Relaxed structures: Pt10In2AsP

One point defect at a time was put into Pt10In2AsP: P-on-In antisite; As-on-In antisite. The perfect cell has 28 atoms. Its lattice was held, and the atoms relaxed.

Pt10In2AsP (Pmmm), relaxed in LDA (VASP):
{"group": "Pmmm", "cell": {"a": 3.96, "b": 6.986, "c": 7.919}, "sites": [["As", "1g", 0, 0.5, 0.5], ["In", "2s", 0.5, 0, 0.2475], ["P", "1e", 0, 0.5, 0], ["Pt", "1a", 0, 0, 0], ["Pt", "1c", 0, 0, 0.5], ["Pt", "2o", 0.5, 0.2977, 0], ["Pt", "2p", 0.5, 0.284, 0.5], ["Pt", "4u", 0, 0.2916, 0.2446]]}

A neutral P-on-In antisite in Pt10In2AsP (Pmmm), 28-atom cell, relaxed in LDA (VASP):
{"group": "Fmm2", "cell": {"a": 7.92, "b": 13.972, "c": 15.838}, "sites": [["As", "8b", 0.25, 0.25, 0.0026], ["In", "4a", 0, 0, 0.1292], ["In", "4a", 0, 0, 0.3701], ["In", "4a", 0, 0, 0.8729], ["P", "4a", 0, 0, 0.5938], ["P", "8b", 0.25, 0.25, 0.25], ["Pt", "8c", 0, 0.1404, 0.5033], ["Pt", "8c", 0, 0.1414, 0.0001], ["Pt", "8c", 0, 0.1478, 0.2501], ["Pt", "8c", 0, 0.1505, 0.7521], ["Pt", "8d", 0.2416, 0, 0.7497], ["Pt", "8d", 0.2497, 0, 0.5031], ["Pt", "16e", 0.2469, 0.1445, 0.6297], ["Pt", "16e", 0.2479, 0.1464, 0.3733]]}

A neutral As-on-In antisite in Pt10In2AsP (Pmmm), 28-atom cell, relaxed in LDA (VASP):
{"group": "Fmm2", "cell": {"a": 7.92, "b": 13.972, "c": 15.838}, "sites": [["As", "4a", 0, 0, 0.6197], ["As", "8b", 0.25, 0.25, 0.0012], ["In", "4a", 0, 0, 0.1268], ["In", "4a", 0, 0, 0.373], ["In", "4a", 0, 0, 0.8732], ["P", "8b", 0.25, 0.25, 0.2493], ["Pt", "8c", 0, 0.1407, 0.5016], ["Pt", "8c", 0, 0.1418, 0.9998], ["Pt", "8c", 0, 0.1479, 0.2497], ["Pt", "8c", 0, 0.1503, 0.7507], ["Pt", "8d", 0.2457, 0, 0.7497], ["Pt", "8d", 0.2496, 0, 0.0003], ["Pt", "16e", 0.2482, 0.1448, 0.6283], ["Pt", "16e", 0.249, 0.1464, 0.3724]]}
